Relaxed structures: SrTiF6

Biaxial strain was applied to SrTiF6 in the (0001) plane. Positive strain is tensile. Indices refer to the conventional cell of the ordered crystal (R-3m). The atoms and the rest of the lattice relaxed, so that the only stress is the imposed one.

SrTiF6 (R-3m), relaxed in SOGGA (VASP):
{"group": "R-3m", "cell": {"a": 7.146, "c": 6.965}, "sites": [["F", "18h", 0.0934, 0.5467, 0.3295], ["Sr", "3a", 0, 0, 0], ["Ti", "3b", 0, 0, 0.5]]}

SrTiF6 (R-3m), -0.75% biaxial strain in the (0001) plane, relaxed in r2SCAN (our DFT code):
{"group": "R-3m", "cell": {"a": 7.103, "c": 7.014}, "sites": [["F", "18h", 0.0927, 0.5464, 0.3285], ["Sr", "3a", 0, 0, 0], ["Ti", "3b", 0, 0, 0.5]]}

SrTiF6 (R-3m), -0.75% biaxial strain in the (0001) plane, relaxed in PBEsol (our DFT code):
{"group": "R-3m", "cell": {"a": 7.098, "c": 7.0}, "sites": [["F", "18h", 0.0925, 0.5463, 0.3286], ["Sr", "3a", 0, 0, 0], ["Ti", "3b", 0, 0, 0.5]]}

SrTiF6 (R-3m), -0.75% biaxial strain in the (0001) plane, relaxed in SOGGA (VASP):
{"group": "R-3m", "cell": {"a": 7.092, "c": 6.996}, "sites": [["F", "18h", 0.0921, 0.5461, 0.329], ["Sr", "3a", 0, 0, 0], ["Ti", "3b", 0, 0, 0.5]]}

SrTiF6 (R-3m), -1.5% biaxial strain in the (0001) plane, relaxed in r2SCAN (our DFT code):
{"group": "R-3m", "cell": {"a": 7.05, "c": 7.043}, "sites": [["F", "18h", 0.0916, 0.5458, 0.3282], ["Sr", "3a", 0, 0, 0], ["Ti", "3b", 0, 0, 0.5]]}

SrTiF6 (R-3m), -1.5% biaxial strain in the (0001) plane, relaxed in PBEsol (our DFT code):
{"group": "R-3m", "cell": {"a": 7.044, "c": 7.033}, "sites": [["F", "18h", 0.0913, 0.5456, 0.3281], ["Sr", "3a", 0, 0, 0], ["Ti", "3b", 0, 0, 0.5]]}

SrTiF6 (R-3m), -1.5% biaxial strain in the (0001) plane, relaxed in SOGGA (VASP):
{"group": "R-3m", "cell": {"a": 7.038, "c": 7.028}, "sites": [["F", "18h", 0.0909, 0.5455, 0.3285], ["Sr", "3a", 0, 0, 0], ["Ti", "3b", 0, 0, 0.5]]}

SrTiF6 (R-3m), -2.25% biaxial strain in the (0001) plane, relaxed in r2SCAN (our DFT code):
{"group": "R-3m", "cell": {"a": 6.996, "c": 7.072}, "sites": [["F", "18h", 0.0905, 0.5453, 0.3279], ["Sr", "3a", 0, 0, 0], ["Ti", "3b", 0, 0, 0.5]]}

SrTiF6 (R-3m), -2.25% biaxial strain in the (0001) plane, relaxed in PBEsol (our DFT code):
{"group": "R-3m", "cell": {"a": 6.99, "c": 7.066}, "sites": [["F", "18h", 0.0901, 0.5451, 0.3277], ["Sr", "3a", 0, 0, 0], ["Ti", "3b", 0, 0, 0.5]]}

SrTiF6 (R-3m), -2.25% biaxial strain in the (0001) plane, relaxed in SOGGA (VASP):
{"group": "R-3m", "cell": {"a": 6.985, "c": 7.058}, "sites": [["F", "18h", 0.0898, 0.5449, 0.3282], ["Sr", "3a", 0, 0, 0], ["Ti", "3b", 0, 0, 0.5]]}

SrTiF6 (R-3m), -2.25% biaxial strain in the (0001) plane, other dimensions held, relaxed in r2SCAN (our DFT code):
{"group": "R-3m", "cell": {"a": 6.996, "c": 6.985}, "sites": [["F", "18h", 0.0906, 0.5453, 0.3294], ["Sr", "3a", 0, 0, 0], ["Ti", "3b", 0, 0, 0.5]]}

SrTiF6 (R-3m), -2.25% biaxial strain in the (0001) plane, other dimensions held, relaxed in PBEsol (our DFT code):
{"group": "R-3m", "cell": {"a": 6.99, "c": 6.968}, "sites": [["F", "18h", 0.0903, 0.5451, 0.3295], ["Sr", "3a", 0, 0, 0], ["Ti", "3b", 0, 0, 0.5]]}

SrTiF6 (R-3m), -2.25% biaxial strain in the (0001) plane, other dimensions held, relaxed in SOGGA (VASP):
{"group": "R-3m", "cell": {"a": 6.985, "c": 6.965}, "sites": [["F", "18h", 0.0899, 0.545, 0.33], ["Sr", "3a", 0, 0, 0], ["Ti", "3b", 0, 0, 0.5]]}
